Relaxed structures: Sr2TiSnO6

In Sr2TiSnO6, a fraction x of the Sr atoms was replaced by Ca. Every composition used one cell of 10 atoms with 2 of these sites, and the atoms and the lattice relaxed.

SrCaTiSnO6 (Pmmm), unstable to distortion according to a learned potential, relaxed in PBE (VASP):
{"group": "Pmmm", "cell": {"a": 4.015, "b": 5.646, "c": 5.66}, "sites": [["Ca", "1d", 0.5, 0, 0.5], ["O", "1b", 0.5, 0, 0], ["O", "1h", 0.5, 0.5, 0.5], ["O", "4u", 0, 0.254, 0.2585], ["Sn", "1a", 0, 0, 0], ["Sr", "1f", 0.5, 0.5, 0], ["Ti", "1g", 0, 0.5, 0.5]]}
